Relaxed structures: NbTi3Si4

One point defect at a time was put into NbTi3Si4: Si vacancy (site 2 of 2); Si-on-Nb antisite. The perfect cell has 32 atoms. Its lattice was held, and the atoms relaxed.

A neutral Si vacancy (site 2 of 2) in NbTi3Si4 (Pmmm), 32-atom cell, relaxed in LDA (Quantum ESPRESSO):
{"group": "Fmm2", "cell": {"a": 8.523, "b": 14.091, "c": 15.072}, "sites": [["Nb", "8c", 0, 0.1239, 0.1522], ["Nb", "8c", 0, 0.126, 0.6532], ["Si", "4a", 0, 0, 0.0205], ["Si", "4a", 0, 0, 0.278], ["Si", "4a", 0, 0, 0.5253], ["Si", "8c", 0, 0.2496, 0.2777], ["Si", "8c", 0, 0.2499, 0.0234], ["Si", "16e", 0.2464, 0.1278, 0.7761], ["Si", "16e", 0.2483, 0.1223, 0.0243], ["Ti", "8b", 0.25, 0.25, 0.147], ["Ti", "8b", 0.25, 0.25, 0.4031], ["Ti", "8c", 0, 0.1245, 0.3994], ["Ti", "8c", 0, 0.1256, 0.8964], ["Ti", "8d", 0.2455, 0, 0.6548], ["Ti", "8d", 0.2488, 0, 0.8971]]}

A neutral Si-on-Nb antisite in NbTi3Si4 (Pmmm), 32-atom cell, relaxed in LDA (Quantum ESPRESSO):
{"group": "Fmmm", "cell": {"a": 8.523, "b": 14.091, "c": 15.072}, "sites": [["Nb", "4a", 0, 0, 0], ["Nb", "8h", 0, 0.2381, 0], ["Si", "4b", 0, 0, 0.5], ["Si", "16j", 0.25, 0.25, 0.1225], ["Si", "16m", 0, 0.1234, 0.1291], ["Si", "16m", 0, 0.1254, 0.3739], ["Si", "16n", 0.2331, 0, 0.1288], ["Ti", "8c", 0, 0.25, 0.25], ["Ti", "8i", 0, 0, 0.2501], ["Ti", "16k", 0.25, 0.1254, 0.25], ["Ti", "16o", 0.2282, 0.1198, 0.5]]}
